Relaxed structures: BaMn2As2

In BaMn2As2, one Ba atom in 5 was replaced by Sr or La. All runs used one cell of 25 atoms, in which the atoms and the lattice relaxed.

BaMn2As2 (I4/mmm), spin-polarized, relaxed in PBEsol (GPAW):
{"group": "I4/mmm", "cell": {"a": 4.014, "c": 13.053}, "sites": [["As", "4e", 0, 0, 0.3579], ["Ba", "2a", 0, 0, 0], ["Mn", "4d", 0, 0.5, 0.25]]}

Sr substituting for Ba in BaMn2As2 (I4/mmm), 1 in 5, spin-polarized, relaxed in PBEsol (GPAW):
{"group": "I4/m", "cell": {"a": 8.953, "c": 12.958}, "sites": [["As", "4e", 0, 0, 0.3585], ["As", "16i", 0.099, 0.7018, 0.1407], ["Ba", "8h", 0.1015, 0.6999, 0.5], ["Mn", "4d", 0, 0.5, 0.25], ["Mn", "16i", 0.1005, 0.2002, 0.2504], ["Sr", "2a", 0, 0, 0]]}

La substituting for Ba in BaMn2As2 (I4/mmm), 1 in 5, spin-polarized, relaxed in PBEsol (GPAW):
{"group": "I4/m", "cell": {"a": 8.928, "c": 12.808}, "sites": [["As", "4e", 0, 0, 0.3597], ["As", "16i", 0.0976, 0.7056, 0.1393], ["Ba", "8h", 0.0987, 0.7004, 0.5], ["La", "2a", 0, 0, 0], ["Mn", "4d", 0, 0.5, 0.25], ["Mn", "16i", 0.1011, 0.2005, 0.2516]]}
